Relaxed structures: YGaN2

Biaxial strain was applied to YGaN2 in the (0001) plane. Positive strain is tensile. Indices refer to the conventional cell of the ordered crystal (P3m1). The atoms and the rest of the lattice relaxed, so that the only stress is the imposed one.

YGaN2 (P3m1), -1% biaxial strain in the (0001) plane, relaxed in PBEsol (Quantum ESPRESSO):
{"group": "P3m1", "cell": {"a": 3.484, "c": 5.512}, "sites": [["Ga", "1a", 0, 0, 0.4937], ["N", "1a", 0, 0, 0.1458], ["N", "1b", "1/3", "2/3", 0.5892], ["Y", "1b", "1/3", "2/3", 0.0077]]}

YGaN2 (P3m1), -1% biaxial strain in the (0001) plane, relaxed in PBE (VASP):
{"group": "P3m1", "cell": {"a": 3.525, "c": 5.575}, "sites": [["Ga", "1a", 0, 0, 0.4924], ["N", "1a", 0, 0, 0.1447], ["N", "1b", "1/3", "2/3", 0.5911], ["Y", "1b", "1/3", "2/3", 0.0082]]}

YGaN2 (P3m1), -2% biaxial strain in the (0001) plane, relaxed in PBEsol (Quantum ESPRESSO):
{"group": "P3m1", "cell": {"a": 3.449, "c": 5.571}, "sites": [["Ga", "1a", 0, 0, 0.4928], ["N", "1a", 0, 0, 0.1482], ["N", "1b", "1/3", "2/3", 0.5908], ["Y", "1b", "1/3", "2/3", 0.0046]]}

YGaN2 (P3m1), -2% biaxial strain in the (0001) plane, relaxed in PBE (VASP):
{"group": "P3m1", "cell": {"a": 3.49, "c": 5.63}, "sites": [["Ga", "1a", 0, 0, 0.4916], ["N", "1a", 0, 0, 0.147], ["N", "1b", "1/3", "2/3", 0.5924], ["Y", "1b", "1/3", "2/3", 0.0053]]}

YGaN2 (P3m1), -3% biaxial strain in the (0001) plane, relaxed in PBEsol (Quantum ESPRESSO):
{"group": "P3m1", "cell": {"a": 3.414, "c": 5.626}, "sites": [["Ga", "1a", 0, 0, 0.492], ["N", "1a", 0, 0, 0.1505], ["N", "1b", "1/3", "2/3", 0.5922], ["Y", "1b", "1/3", "2/3", 0.0017]]}

YGaN2 (P3m1), -3% biaxial strain in the (0001) plane, relaxed in PBE (VASP):
{"group": "P3m1", "cell": {"a": 3.454, "c": 5.682}, "sites": [["Ga", "1a", 0, 0, 0.491], ["N", "1a", 0, 0, 0.1492], ["N", "1b", "1/3", "2/3", 0.5936], ["Y", "1b", "1/3", "2/3", 0.0026]]}

YGaN2 (P3m1), -3% biaxial strain in the (0001) plane, other dimensions held, relaxed in PBEsol (Quantum ESPRESSO):
{"group": "P3m1", "cell": {"a": 3.414, "c": 5.45}, "sites": [["Ga", "1a", 0, 0, 0.4956], ["N", "1a", 0, 0, 0.1479], ["N", "1b", "1/3", "2/3", 0.5882], ["Y", "1b", "1/3", "2/3", 0.0047]]}

YGaN2 (P3m1), -3% biaxial strain in the (0001) plane, other dimensions held, relaxed in PBE (VASP):
{"group": "P3m1", "cell": {"a": 3.454, "c": 5.517}, "sites": [["Ga", "1a", 0, 0, 0.4941], ["N", "1a", 0, 0, 0.1469], ["N", "1b", "1/3", "2/3", 0.5902], ["Y", "1b", "1/3", "2/3", 0.0052]]}
